Computed properties of Mo2Ru3Ir2Rh (Amm2)

The starting structure is that of MoRu3 (P6_3/mmc), with 1/6 of the Ru replaced by Rh and 1/3 of the Ru replaced by Ir in one ordered arrangement.

The geometry is from r2SCAN (500 eV cutoff) under symmetry constraints. Values from the hybrid HSE06 and PBEsol follow a separate relaxation.

Computing times, on virtual CPUs of a shared AMD EPYC server
Method | k-points | One run
r2SCAN | 8×7×7 | 88 s on 1 CPU
PBEsol | 8×7×7 | 61 s on 1 CPU
r2SCAN+SOC | 8×7×7 | 1.7 min on 2 CPUs
HSE03+SOC | 7×6×6 | 3.1 min on 16 CPUs
HSE06 | 7×6×6 | 98 s on 4 CPUs
One run is the wall time to compute the 8-atom cell from scratch, at fixed geometry with those k-points, plus any analysis of its bands, orbitals and charges, which differs between methods.

The resistivity is only the part that phonons cause in a perfect, ordered crystal, by the Boltzmann equation with harmonic phonons and no thermal expansion. In tests, half of 74 compounds measured 1.1 to 2 times r2SCAN's value, or 1.2 to 2.1 times PBEsol's, in part from their defects. A quarter measured more, carbides often several times as much, and a few about a third less than was computed. Spin-orbit coupling is left out, and can matter with Ir: in tests with Ta, W, Re, Ir and Pt, leaving it out put the resistivity 4 to 36% low. The mean over directions is the inverse of the mean conductivity, and is near a polycrystal's value. HSE06 tends to make a metal's bands too wide and its moments too large, so a GGA is often nearer to measurement.

Orthorhombic, Amm2 (No. 38), with a = 4.356 Å, b = 5.469 Å, c = 9.459 Å
Mo 2b (1/2, 0, 0.666), 2a (0, 0, 0.334)
Ru 2a (0, 0, 0.834), 4d (0, 0.248, 0.083)
Rh 2b (1/2, 0, 0.166)
Ir 4e (1/2, 0.251, 0.417)

Formation energy (eV/atom): r2SCAN gives −0.249, HSE06 gives −0.299, PBEsol gives −0.245
Volume per atom (Å³): r2SCAN gives 14.08, HSE06 gives 13.82, PBEsol gives 13.89
Resistivity from phonons at 300 K (mean over directions), in μΩ cm: r2SCAN gives 10.3, PBEsol gives 10.3
Bulk modulus (GPa): PBEsol gives 343

It has no band gap in r2SCAN, and the states at the Fermi level are mainly Ru d and Ir d. It has none in HSE03+SOC or HSE06 either.

At 0 K, r2SCAN finds no imaginary vibration in a supercell of 96 atoms.